Computed properties of La2CuZrS6 (Fm-3m)

This crystal was modelled from La2CuTiO6 (Fm-3m; itself made from La2CoTiO6 by substitution) by replacing O by S, then replacing Ti by Zr.

PBEsol: plane-wave DFT (GPAW), gave the structure
SevenNet-0: machine-learned potential, relaxed for itself

Computing times, on virtual CPUs of a shared server
Method | k-points | One run
PBEsol (GPAW) | 6×6×6 | 4.2 min on 2 CPUs
SevenNet-0 | n/a | under 1 s on 1 CPU
One run is the wall time to compute the 10-atom cell from scratch, at fixed geometry with those k-points, plus any analysis of its bands, orbitals and charges, which differs between methods.

A machine-learned potential finds that this structure, once disturbed, distorts and gains at least 300 meV per atom. The density of states is a broadened average over interpolated bands, and can be 20% or more from the value at the Fermi level itself. The formation energy's elemental references include the S8 molecule.

Cubic, Fm-3m (No. 225), with a = 9.447 Å
S 24e (0, 0, 0.258)
Zr 4a (0, 0, 0)
Cu 4b (0, 0, 1/2)
La 8c (1/4, 1/4, 1/4)

Property | PBEsol | SevenNet-0
Formation energy (eV/atom) | −1.351 | −1.295
Volume per atom (Å³) | 21.08 | 22.04
Density of states at E_F (states/eV per atom) | 0.29 | n/a

It has no band gap in PBEsol, and the states at the Fermi level are mainly S p and Cu d.

At 0 K, SevenNet-0 finds it unstable, with imaginary vibration at the zone centre (down to 166i cm⁻¹).